Trigonal AsSb2S4 from first principles

AsSb2S4 was derived from BiSb2Te4 (R-3m) by replacing Bi by As, then replacing Te by S.

r2SCAN+rVV10: meta-GGA DFT (our DFT code), gave the structure
rVV10: plane-wave DFT (our DFT code), relaxed for itself

Computing times, on virtual CPUs of a shared AMD EPYC server
Method | k-points | One run
r2SCAN+rVV10 (our DFT code) | 11×11×11 | 2.5 min on 1 CPU
r2SCAN+rVV10 (VASP) | 11×11×11 | not given
rVV10 (our DFT code) | 11×11×11 | 91 s on 1 CPU
TM (VASP) | 11×11×11 | not given
r2SCAN+SOC (our DFT code) | 11×11×11 | 2 min on 2 CPUs
HSE06 (our DFT code) | 9×9×9 | 45 s on 12 CPUs
One run is the wall time to compute the 7-atom cell from scratch, at fixed geometry with those k-points, plus any analysis of its bands, orbitals and charges, which differs between methods.

A machine-learned potential finds that this structure, once disturbed, distorts and gains at least 24 meV per atom. The formation energy's elemental references include the S8 molecule. The density of states is a broadened average over interpolated bands, and can be 20% or more from the value at the Fermi level itself.

Property | r2SCAN+rVV10 | rVV10
Formation energy (eV/atom) | −0.140 | −0.210
Volume per atom (Å³) | 22.74 | 23.89
Density of states at E_F (states/eV per atom) | 0.34 | 0.39

It has no band gap in r2SCAN+rVV10, and the states at the Fermi level are mainly As p, Sb p and S p. It has none in HSE06 either.

The crystal is trigonal (R-3m). Its primitive cell in extended XYZ format, in Å:
7
Lattice="-1.9833 3.4352 0 1.9833 3.4352 0 -1.9833 -1.1451 -11.6823" pbc="T T T"
Sb -1.983 1.145 -8.564
Sb 0 4.58 -3.118
S 0 2.29 -7.225
S -1.983 3.435 -4.457
S 0 2.29 -1.356
S -1.983 3.435 -10.327
As 0 0 0